Na2Pd3Se4 (Fddd)

Na2Pd3Se4 was built from Rb2Pd3Se4 (Fddd) by replacing Rb by Na.

Method
We optimised the atoms and lattice with plane-wave PBEsol in GPAW, keeping the symmetry. We then ran the hybrid PBEsol0 (VASP) and r2SCAN (VASP) on the result. For comparison we relaxed it with the machine-learned potential PET-OMAD-S.

Computing times, on virtual CPUs of a shared server
Method | k-points | One run
PBEsol (GPAW) | 4×4×4 | 4.1 min on 8 CPUs
r2SCAN (VASP) | 4×4×4 | not given
PBEsol0 (VASP) | 2×2×2 | not given
PET-OMAD-S | n/a | under 1 s on 1 CPU
One run is the wall time to compute the 18-atom cell from scratch, at fixed geometry with those k-points, plus any analysis of its bands, orbitals and charges, which differs between methods.

The PBEsol0 k-mesh misses a band edge, which was reached by a step of 0.18 eV along the PBEsol bands. In r2SCAN, the valence edge lies off the points of symmetry and was only roughly located, which at times puts the hole mass 10% or more off.

Structure
The crystal is orthorhombic, Fddd (No. 70, origin choice 1), with a = 6.556 Å, b = 10.136 Å, c = 23.775 Å. Its sites are Se 32h (0.260, 0.0726, 0.1797); Na 16g (0, 0, 0.4288); Pd 16g (0, 0, 0.2480), 8a (0, 0, 0).

Stability
At 0 K, PET-OMAD-S finds no imaginary vibration in a supercell of 72 atoms.

Properties
Property | Method and value
Band gap (eV) | PBEsol gives 0.39, PBEsol0 gives 1.75, r2SCAN gives 0.61
Formation energy (eV/atom) | PBEsol gives −0.568, PET-OMAD-S gives −0.584
Volume per atom (Å³) | PBEsol gives 21.94, PET-OMAD-S gives 22.06
Bulk modulus (GPa) | PET-OMAD-S gives 27
Harmonic-mean hole mass (m_e) | r2SCAN gives 0.95

In PBEsol the gap is indirect; the valence edge is mainly Se p and Pd d; the conduction edge is mainly Pd d and Se p. RPBE in the program VASP disagrees on the volume per atom, giving 24.95 Å³.